Relaxed structures: Ba2V3O9

A uniaxial stress strained Ba2V3O9 along [001]. Positive strain is tensile. The atoms and the rest of the lattice relaxed, so that the only stress is the imposed one.

Ba2V3O9 (P21), spin-polarized, relaxed in HSEsol:
{"group": "P2_1", "cell": {"a": 8.283, "b": 5.817, "c": 9.259, "beta": 114.53}, "sites": [["Ba", "2a", 0.2018, 0.9707, 0.7321], ["Ba", "2a", 0.2065, 0.5042, 0.0902], ["O", "2a", 0.0077, 0.7699, 0.1993], ["O", "2a", 0.0122, 0.5488, 0.5721], ["O", "2a", 0.0195, 0.2255, 0.1789], ["O", "2a", 0.2826, 0.9896, 0.0492], ["O", "2a", 0.3229, 0.9911, 0.4222], ["O", "2a", 0.3405, 0.5055, 0.4235], ["O", "2a", 0.3742, 0.5167, 0.9027], ["O", "2a", 0.4701, 0.2483, 0.7005], ["O", "2a", 0.4817, 0.743, 0.7004], ["V", "2a", 0.0847, 0.007, 0.3073], ["V", "2a", 0.4826, 0.717, 0.4892], ["V", "2a", 0.4895, 0.9974, 0.1851]]}

Ba2V3O9 (P21), +0.75% uniaxial strain along [001], spin-polarized, relaxed in r2SCAN:
{"group": "P2_1", "cell": {"a": 8.367, "b": 5.864, "c": 9.423, "beta": 114.78}, "sites": [["Ba", "2a", 0.201, 0.9761, 0.7315], ["Ba", "2a", 0.2064, 0.5031, 0.0889], ["O", "2a", 0.0094, 0.77, 0.1984], ["O", "2a", 0.0137, 0.5446, 0.5732], ["O", "2a", 0.0194, 0.2276, 0.1805], ["O", "2a", 0.282, 0.9919, 0.0502], ["O", "2a", 0.3231, 0.9922, 0.4226], ["O", "2a", 0.3384, 0.5046, 0.4227], ["O", "2a", 0.3731, 0.5127, 0.9006], ["O", "2a", 0.4714, 0.248, 0.6994], ["O", "2a", 0.4799, 0.743, 0.6987], ["V", "2a", 0.0848, 0.0073, 0.3074], ["V", "2a", 0.4807, 0.716, 0.4887], ["V", "2a", 0.4899, 0.9973, 0.1866]]}

Ba2V3O9 (P21), +0.75% uniaxial strain along [001], spin-polarized, relaxed in PBEsol:
{"group": "P2_1", "cell": {"a": 8.424, "b": 5.761, "c": 9.377, "beta": 115.17}, "sites": [["Ba", "2a", 0.1954, 0.9703, 0.7316], ["Ba", "2a", 0.2115, 0.5024, 0.0906], ["O", "2a", 0.0062, 0.5535, 0.5735], ["O", "2a", 0.0095, 0.7646, 0.1971], ["O", "2a", 0.0179, 0.229, 0.1727], ["O", "2a", 0.2908, 0.9952, 0.0497], ["O", "2a", 0.3251, 0.9913, 0.4156], ["O", "2a", 0.3415, 0.4974, 0.4186], ["O", "2a", 0.3629, 0.5149, 0.8947], ["O", "2a", 0.4658, 0.2435, 0.6968], ["O", "2a", 0.4698, 0.7453, 0.6934], ["V", "2a", 0.0872, 0.0082, 0.3038], ["V", "2a", 0.4823, 0.7212, 0.4884], ["V", "2a", 0.4978, 0.9976, 0.1894]]}

Ba2V3O9 (P21), +0.75% uniaxial strain along [001], spin-polarized, relaxed in r2SCAN+D3(BJ)-ATM:
{"group": "P2_1", "cell": {"a": 8.243, "b": 5.879, "c": 9.367, "beta": 114.59}, "sites": [["Ba", "2a", 0.2004, 0.5036, 0.0885], ["Ba", "2a", 0.2072, 0.9779, 0.7326], ["O", "2a", 0.0055, 0.7712, 0.1995], ["O", "2a", 0.017, 0.2275, 0.1849], ["O", "2a", 0.0235, 0.5409, 0.5715], ["O", "2a", 0.2696, 0.9914, 0.049], ["O", "2a", 0.3207, 0.9917, 0.4291], ["O", "2a", 0.3356, 0.5053, 0.4253], ["O", "2a", 0.3845, 0.5136, 0.9108], ["O", "2a", 0.4772, 0.2493, 0.703], ["O", "2a", 0.487, 0.7425, 0.7024], ["V", "2a", 0.08, 0.0064, 0.3109], ["V", "2a", 0.4802, 0.7157, 0.4889], ["V", "2a", 0.4816, 0.9976, 0.182]]}

Ba2V3O9 (P21), +0.75% uniaxial strain along [001], spin-polarized, relaxed in HSE06:
{"group": "P2_1", "cell": {"a": 8.455, "b": 5.859, "c": 9.443, "beta": 114.9}, "sites": [["Ba", "2a", 0.1949, 0.9703, 0.7304], ["Ba", "2a", 0.2108, 0.5029, 0.0885], ["O", "2a", 0.0019, 0.5509, 0.5736], ["O", "2a", 0.0136, 0.7703, 0.2006], ["O", "2a", 0.0239, 0.2249, 0.1773], ["O", "2a", 0.2956, 0.9916, 0.05], ["O", "2a", 0.3256, 0.9919, 0.4182], ["O", "2a", 0.3417, 0.5065, 0.4206], ["O", "2a", 0.3621, 0.5137, 0.8895], ["O", "2a", 0.4673, 0.2489, 0.6973], ["O", "2a", 0.4756, 0.7412, 0.6962], ["V", "2a", 0.0901, 0.0082, 0.3054], ["V", "2a", 0.4813, 0.7162, 0.4883], ["V", "2a", 0.4975, 0.997, 0.1902]]}

Ba2V3O9 (P21), +0.75% uniaxial strain along [001], spin-polarized, relaxed in HSEsol:
{"group": "P2_1", "cell": {"a": 8.31, "b": 5.795, "c": 9.333, "beta": 114.88}, "sites": [["Ba", "2a", 0.199, 0.9713, 0.7314], ["Ba", "2a", 0.2084, 0.5034, 0.0897], ["O", "2a", 0.0093, 0.769, 0.1985], ["O", "2a", 0.0098, 0.5486, 0.5737], ["O", "2a", 0.0199, 0.2264, 0.178], ["O", "2a", 0.2869, 0.9913, 0.0496], ["O", "2a", 0.3236, 0.9918, 0.42], ["O", "2a", 0.3406, 0.5045, 0.4222], ["O", "2a", 0.3686, 0.5156, 0.8967], ["O", "2a", 0.4691, 0.2476, 0.699], ["O", "2a", 0.4784, 0.743, 0.698], ["V", "2a", 0.0857, 0.0073, 0.3059], ["V", "2a", 0.4823, 0.7173, 0.489], ["V", "2a", 0.4929, 0.9974, 0.1875]]}

Ba2V3O9 (P21), +1.5% uniaxial strain along [001], spin-polarized, relaxed in r2SCAN:
{"group": "P2_1", "cell": {"a": 8.388, "b": 5.846, "c": 9.493, "beta": 115.1}, "sites": [["Ba", "2a", 0.1988, 0.9768, 0.731], ["Ba", "2a", 0.2078, 0.5026, 0.0885], ["O", "2a", 0.0104, 0.7693, 0.1978], ["O", "2a", 0.0118, 0.5445, 0.5746], ["O", "2a", 0.0197, 0.2284, 0.1798], ["O", "2a", 0.2852, 0.993, 0.0509], ["O", "2a", 0.3237, 0.9927, 0.4207], ["O", "2a", 0.3384, 0.5038, 0.4216], ["O", "2a", 0.369, 0.5119, 0.8959], ["O", "2a", 0.4704, 0.2474, 0.6981], ["O", "2a", 0.4771, 0.7429, 0.6966], ["V", "2a", 0.0855, 0.0076, 0.3063], ["V", "2a", 0.4805, 0.7163, 0.4885], ["V", "2a", 0.4926, 0.9973, 0.1886]]}

Ba2V3O9 (P21), +1.5% uniaxial strain along [001], spin-polarized, relaxed in PBEsol:
{"group": "P2_1", "cell": {"a": 8.443, "b": 5.743, "c": 9.447, "beta": 115.49}, "sites": [["Ba", "2a", 0.1937, 0.9716, 0.7313], ["Ba", "2a", 0.2126, 0.5018, 0.09], ["O", "2a", 0.0046, 0.5527, 0.5747], ["O", "2a", 0.0103, 0.764, 0.1963], ["O", "2a", 0.0179, 0.23, 0.1724], ["O", "2a", 0.2933, 0.9965, 0.0504], ["O", "2a", 0.3256, 0.9918, 0.4141], ["O", "2a", 0.3416, 0.4965, 0.4174], ["O", "2a", 0.3597, 0.5138, 0.8908], ["O", "2a", 0.4652, 0.2432, 0.6954], ["O", "2a", 0.4672, 0.745, 0.6913], ["V", "2a", 0.0877, 0.0085, 0.3029], ["V", "2a", 0.4821, 0.7216, 0.4883], ["V", "2a", 0.4999, 0.4976, 0.8088]]}

Ba2V3O9 (P21), +1.5% uniaxial strain along [001], spin-polarized, relaxed in r2SCAN+D3(BJ)-ATM:
{"group": "P2_1", "cell": {"a": 8.281, "b": 5.852, "c": 9.436, "beta": 114.9}, "sites": [["Ba", "2a", 0.2032, 0.503, 0.0884], ["Ba", "2a", 0.204, 0.979, 0.7317], ["O", "2a", 0.0075, 0.7702, 0.1982], ["O", "2a", 0.0174, 0.2287, 0.1834], ["O", "2a", 0.0206, 0.5404, 0.5736], ["O", "2a", 0.275, 0.9929, 0.0497], ["O", "2a", 0.3216, 0.9925, 0.426], ["O", "2a", 0.336, 0.5042, 0.424], ["O", "2a", 0.3781, 0.512, 0.9044], ["O", "2a", 0.4754, 0.2482, 0.7011], ["O", "2a", 0.4828, 0.7429, 0.6999], ["V", "2a", 0.0814, 0.0068, 0.309], ["V", "2a", 0.4799, 0.7162, 0.4887], ["V", "2a", 0.4857, 0.9976, 0.1847]]}

Ba2V3O9 (P21), +1.5% uniaxial strain along [001], spin-polarized, relaxed in HSE06:
{"group": "P2_1", "cell": {"a": 8.481, "b": 5.838, "c": 9.513, "beta": 115.22}, "sites": [["Ba", "2a", 0.1927, 0.9718, 0.73], ["Ba", "2a", 0.2125, 0.5022, 0.088], ["O", "2a", 0.0006, 0.051, 0.4253], ["O", "2a", 0.0147, 0.7698, 0.2001], ["O", "2a", 0.024, 0.2259, 0.1766], ["O", "2a", 0.2988, 0.9929, 0.051], ["O", "2a", 0.3263, 0.9925, 0.4162], ["O", "2a", 0.342, 0.5053, 0.4194], ["O", "2a", 0.3585, 0.512, 0.8853], ["O", "2a", 0.4665, 0.2482, 0.6959], ["O", "2a", 0.4724, 0.7411, 0.694], ["V", "2a", 0.0909, 0.0086, 0.3044], ["V", "2a", 0.481, 0.7164, 0.4882], ["V", "2a", 0.4998, 0.4969, 0.8077]]}

Ba2V3O9 (P21), +1.5% uniaxial strain along [001], spin-polarized, relaxed in HSEsol:
{"group": "P2_1", "cell": {"a": 8.337, "b": 5.775, "c": 9.402, "beta": 115.2}, "sites": [["Ba", "2a", 0.1967, 0.9728, 0.731], ["Ba", "2a", 0.2102, 0.5025, 0.0893], ["O", "2a", 0.0075, 0.548, 0.5751], ["O", "2a", 0.0105, 0.7684, 0.1977], ["O", "2a", 0.02, 0.2274, 0.1772], ["O", "2a", 0.2905, 0.993, 0.0504], ["O", "2a", 0.3243, 0.9924, 0.4178], ["O", "2a", 0.3408, 0.5033, 0.421], ["O", "2a", 0.3643, 0.514, 0.8919], ["O", "2a", 0.4682, 0.2469, 0.6975], ["O", "2a", 0.4751, 0.743, 0.6957], ["V", "2a", 0.0865, 0.0076, 0.3047], ["V", "2a", 0.482, 0.7176, 0.4888], ["V", "2a", 0.4959, 0.9974, 0.1897]]}

Ba2V3O9 (P21), +2.25% uniaxial strain along [001], spin-polarized, relaxed in r2SCAN:
{"group": "P2_1", "cell": {"a": 8.411, "b": 5.826, "c": 9.563, "beta": 115.4}, "sites": [["Ba", "2a", 0.1966, 0.9784, 0.7304], ["Ba", "2a", 0.2095, 0.5021, 0.0881], ["O", "2a", 0.0096, 0.5438, 0.576], ["O", "2a", 0.0115, 0.7688, 0.1969], ["O", "2a", 0.0198, 0.2295, 0.1791], ["O", "2a", 0.2886, 0.9943, 0.0518], ["O", "2a", 0.3244, 0.9933, 0.4185], ["O", "2a", 0.3386, 0.5027, 0.4204], ["O", "2a", 0.3648, 0.5103, 0.8913], ["O", "2a", 0.4694, 0.2467, 0.6965], ["O", "2a", 0.474, 0.7429, 0.6944], ["V", "2a", 0.0863, 0.0078, 0.305], ["V", "2a", 0.4801, 0.7166, 0.4883], ["V", "2a", 0.4955, 0.9972, 0.1908]]}

Ba2V3O9 (P21), +2.25% uniaxial strain along [001], spin-polarized, relaxed in PBEsol:
{"group": "P2_1", "cell": {"a": 8.467, "b": 5.724, "c": 9.517, "beta": 115.82}, "sites": [["Ba", "2a", 0.1918, 0.973, 0.731], ["Ba", "2a", 0.2139, 0.5012, 0.0895], ["O", "2a", 0.0024, 0.5523, 0.5758], ["O", "2a", 0.0111, 0.7635, 0.1956], ["O", "2a", 0.018, 0.231, 0.1719], ["O", "2a", 0.2965, 0.9977, 0.0513], ["O", "2a", 0.3261, 0.9923, 0.4122], ["O", "2a", 0.3419, 0.4955, 0.4161], ["O", "2a", 0.3559, 0.5123, 0.8865], ["O", "2a", 0.4641, 0.2427, 0.6939], ["O", "2a", 0.4642, 0.7446, 0.689], ["V", "2a", 0.0883, 0.0088, 0.3019], ["V", "2a", 0.482, 0.722, 0.4883], ["V", "2a", 0.4971, 0.4975, 0.8067]]}

Ba2V3O9 (P21), +2.25% uniaxial strain along [001], spin-polarized, relaxed in r2SCAN+D3(BJ)-ATM:
{"group": "P2_1", "cell": {"a": 8.315, "b": 5.828, "c": 9.506, "beta": 115.21}, "sites": [["Ba", "2a", 0.201, 0.9808, 0.7308], ["Ba", "2a", 0.2056, 0.5024, 0.0882], ["O", "2a", 0.0092, 0.7696, 0.1968], ["O", "2a", 0.0176, 0.2301, 0.1823], ["O", "2a", 0.0178, 0.539, 0.5754], ["O", "2a", 0.2797, 0.9945, 0.0507], ["O", "2a", 0.3224, 0.9934, 0.4232], ["O", "2a", 0.3364, 0.5031, 0.4226], ["O", "2a", 0.3725, 0.51, 0.8988], ["O", "2a", 0.4737, 0.2473, 0.6993], ["O", "2a", 0.4787, 0.7433, 0.6974], ["V", "2a", 0.0826, 0.0071, 0.3072], ["V", "2a", 0.4796, 0.7166, 0.4886], ["V", "2a", 0.4896, 0.9975, 0.1873]]}

Ba2V3O9 (P21), +2.25% uniaxial strain along [001], spin-polarized, relaxed in HSE06:
{"group": "P2_1", "cell": {"a": 8.498, "b": 5.821, "c": 9.583, "beta": 115.53}, "sites": [["Ba", "2a", 0.1912, 0.9728, 0.7296], ["Ba", "2a", 0.2134, 0.5017, 0.0875], ["O", "2a", 0.002, 0.051, 0.4243], ["O", "2a", 0.0151, 0.7695, 0.1996], ["O", "2a", 0.024, 0.2269, 0.1764], ["O", "2a", 0.3006, 0.994, 0.052], ["O", "2a", 0.3267, 0.9929, 0.4149], ["O", "2a", 0.342, 0.5043, 0.4187], ["O", "2a", 0.3561, 0.5109, 0.8819], ["O", "2a", 0.4663, 0.2476, 0.6949], ["O", "2a", 0.4704, 0.7408, 0.6922], ["V", "2a", 0.0913, 0.009, 0.3037], ["V", "2a", 0.4807, 0.7165, 0.488], ["V", "2a", 0.4981, 0.4968, 0.806]]}

Ba2V3O9 (P21), +2.25% uniaxial strain along [001], spin-polarized, relaxed in HSEsol:
{"group": "P2_1", "cell": {"a": 8.361, "b": 5.755, "c": 9.472, "beta": 115.51}, "sites": [["Ba", "2a", 0.1946, 0.9743, 0.7305], ["Ba", "2a", 0.2118, 0.5023, 0.0889], ["O", "2a", 0.0053, 0.5479, 0.5764], ["O", "2a", 0.0115, 0.768, 0.197], ["O", "2a", 0.0201, 0.2285, 0.1765], ["O", "2a", 0.2937, 0.9939, 0.0514], ["O", "2a", 0.3249, 0.993, 0.4157], ["O", "2a", 0.3409, 0.5023, 0.4199], ["O", "2a", 0.3605, 0.5123, 0.8876], ["O", "2a", 0.4672, 0.2462, 0.6959], ["O", "2a", 0.4721, 0.7429, 0.6936], ["V", "2a", 0.0872, 0.0081, 0.3035], ["V", "2a", 0.4815, 0.7178, 0.4886], ["V", "2a", 0.4987, 0.9972, 0.1919]]}

Ba2V3O9 (P21), +2.25% uniaxial strain along [001], other dimensions held, spin-polarized, relaxed in r2SCAN:
{"group": "P2_1", "cell": {"a": 8.357, "b": 5.893, "c": 9.563, "beta": 114.94}, "sites": [["Ba", "2a", 0.197, 0.9745, 0.7293], ["Ba", "2a", 0.2075, 0.5037, 0.0878], ["O", "2a", 0.0108, 0.7704, 0.1989], ["O", "2a", 0.0117, 0.546, 0.5753], ["O", "2a", 0.0216, 0.227, 0.1807], ["O", "2a", 0.2863, 0.9914, 0.0516], ["O", "2a", 0.324, 0.9916, 0.422], ["O", "2a", 0.3378, 0.5054, 0.4218], ["O", "2a", 0.3665, 0.5141, 0.8924], ["O", "2a", 0.4704, 0.2487, 0.6975], ["O", "2a", 0.4789, 0.7413, 0.6961], ["V", "2a", 0.0858, 0.0074, 0.3063], ["V", "2a", 0.4803, 0.7154, 0.4882], ["V", "2a", 0.493, 0.9974, 0.1901]]}

Ba2V3O9 (P21), +2.25% uniaxial strain along [001], other dimensions held, spin-polarized, relaxed in PBEsol:
{"group": "P2_1", "cell": {"a": 8.423, "b": 5.785, "c": 9.517, "beta": 115.31}, "sites": [["Ba", "2a", 0.1914, 0.969, 0.7299], ["Ba", "2a", 0.2131, 0.503, 0.0895], ["O", "2a", 0.0031, 0.5547, 0.5753], ["O", "2a", 0.0112, 0.7648, 0.1976], ["O", "2a", 0.02, 0.2285, 0.1728], ["O", "2a", 0.2959, 0.995, 0.0512], ["O", "2a", 0.3262, 0.9909, 0.4145], ["O", "2a", 0.3415, 0.4978, 0.4177], ["O", "2a", 0.3561, 0.516, 0.8865], ["O", "2a", 0.4647, 0.2444, 0.6947], ["O", "2a", 0.4681, 0.7437, 0.6906], ["V", "2a", 0.0886, 0.0084, 0.3025], ["V", "2a", 0.4818, 0.7206, 0.4879], ["V", "2a", 0.4986, 0.4978, 0.8069]]}

Ba2V3O9 (P21), +2.25% uniaxial strain along [001], other dimensions held, spin-polarized, relaxed in r2SCAN+D3(BJ)-ATM:
{"group": "P2_1", "cell": {"a": 8.241, "b": 5.905, "c": 9.507, "beta": 114.79}, "sites": [["Ba", "2a", 0.2021, 0.9759, 0.7299], ["Ba", "2a", 0.2027, 0.5043, 0.0877], ["O", "2a", 0.0072, 0.7715, 0.1997], ["O", "2a", 0.0196, 0.227, 0.184], ["O", "2a", 0.0207, 0.5439, 0.5744], ["O", "2a", 0.2756, 0.9906, 0.0503], ["O", "2a", 0.3218, 0.991, 0.4274], ["O", "2a", 0.3351, 0.5059, 0.424], ["O", "2a", 0.3756, 0.5148, 0.9008], ["O", "2a", 0.4751, 0.2494, 0.7004], ["O", "2a", 0.485, 0.741, 0.6994], ["V", "2a", 0.0814, 0.0069, 0.3088], ["V", "2a", 0.4798, 0.7149, 0.4884], ["V", "2a", 0.486, 0.9974, 0.1863]]}

Ba2V3O9 (P21), +2.25% uniaxial strain along [001], other dimensions held, spin-polarized, relaxed in HSE06:
{"group": "P2_1", "cell": {"a": 8.469, "b": 5.878, "c": 9.584, "beta": 115.06}, "sites": [["Ba", "2a", 0.1907, 0.9696, 0.7286], ["Ba", "2a", 0.2127, 0.5036, 0.0875], ["O", "2a", 0.0016, 0.0525, 0.4248], ["O", "2a", 0.0154, 0.7707, 0.2013], ["O", "2a", 0.0262, 0.2247, 0.1775], ["O", "2a", 0.3011, 0.9908, 0.0522], ["O", "2a", 0.3268, 0.9917, 0.4169], ["O", "2a", 0.3419, 0.507, 0.4192], ["O", "2a", 0.3558, 0.5139, 0.8818], ["O", "2a", 0.4656, 0.2495, 0.6949], ["O", "2a", 0.4732, 0.7396, 0.6934], ["V", "2a", 0.0917, 0.0085, 0.3044], ["V", "2a", 0.481, 0.7157, 0.488], ["V", "2a", 0.4986, 0.4968, 0.806]]}

Ba2V3O9 (P21), +2.25% uniaxial strain along [001], other dimensions held, spin-polarized, relaxed in HSEsol:
{"group": "P2_1", "cell": {"a": 8.322, "b": 5.815, "c": 9.472, "beta": 115.05}, "sites": [["Ba", "2a", 0.1943, 0.9707, 0.7294], ["Ba", "2a", 0.2108, 0.5039, 0.0888], ["O", "2a", 0.0062, 0.5496, 0.576], ["O", "2a", 0.0115, 0.7692, 0.1988], ["O", "2a", 0.0222, 0.2262, 0.1776], ["O", "2a", 0.2933, 0.9912, 0.0513], ["O", "2a", 0.3249, 0.9915, 0.4182], ["O", "2a", 0.3405, 0.5049, 0.4207], ["O", "2a", 0.3604, 0.5158, 0.8874], ["O", "2a", 0.4673, 0.248, 0.6964], ["O", "2a", 0.4757, 0.7418, 0.6948], ["V", "2a", 0.0874, 0.0076, 0.3043], ["V", "2a", 0.4817, 0.7167, 0.4885], ["V", "2a", 0.4975, 0.9973, 0.1917]]}
